Computed properties of Mg2LaRh (Cmcm)

The starting structure is a calculated one from the Alexandria database (agm002159813).

Method
Structure relaxed by PBEsol in the program Quantum ESPRESSO. Also run on that structure: the hybrid HSE06 (VASP). Relaxed separately: the machine-learned potential PET-MAD-S 1.6 and r2SCAN (GPAW).

Computing times, on virtual CPUs of a shared Intel Xeon server
Method | k-points | One run
PBEsol (Quantum ESPRESSO) | 10×10×4 | 7.4 min on 16 CPUs
OFR2 (VASP) | 10×10×4 | not given
r2SCAN (GPAW) | 10×10×4 | not given
HSE06 (VASP) | 8×8×4 | not given
PET-MAD-S 1.6 | n/a | under 1 s on 1 CPU
PBEsol+DMFT (w2dynamics) | 10×10×4 | not given
One run is the wall time to compute the 8-atom cell from scratch, at fixed geometry with those k-points, plus any analysis of its bands, orbitals and charges, which differs between methods. HSE06 (VASP) takes its exact exchange from every second k-point along each axis. DMFT's k-points and times are for primitive cells, which can have fewer atoms, and one run covers its bands and all the iterations of its loop.

HSE06 tends to make a metal's bands too wide and its moments too large, so a GGA is often nearer to measurement. The density of states is a broadened average over interpolated bands, and can be 20% or more from the value at the Fermi level itself.

Structure
{"space_group": "Cmcm (No. 63)", "abc_angstrom": [4.051, 10.292, 8.586], "angles": [90, 90, 90], "sites": [["Mg", "8f", 0, 0.6535, 0.0551], ["Rh", "4c", 0, 0.2325, 0.25], ["La", "4c", 0, 0.066, 0.75]]}

Properties
Property | Method and value
Formation energy (eV/atom) | PBEsol gives −0.429, PET-MAD-S 1.6 gives −0.519, r2SCAN gives −0.493
Volume per atom (Å³) | PBEsol gives 22.37, PET-MAD-S 1.6 gives 22.74, r2SCAN gives 23.11
Bulk modulus (GPa) | PET-MAD-S 1.6 gives 49
Density of states at E_F (states/eV per atom) | PBEsol gives 0.64, HSE06 gives 0.46, r2SCAN gives 0.68

It has no band gap in PBEsol, and the states at the Fermi level are mainly Rh d and La d. It has none in HSE06 either. Dynamical mean-field theory (PBEsol+DMFT in w2dynamics; U = 4.5 eV and J = 0.67 eV on Rh d; no 4f states) describes the paramagnet at 600 K. Such results depend on U and J. The paramagnet is a Fermi liquid. It has a mass enhancement of 1.0 and no large unscreened d moment.

Stability
At 0 K, PET-MAD-S 1.6 finds no imaginary vibration in a supercell of 64 atoms.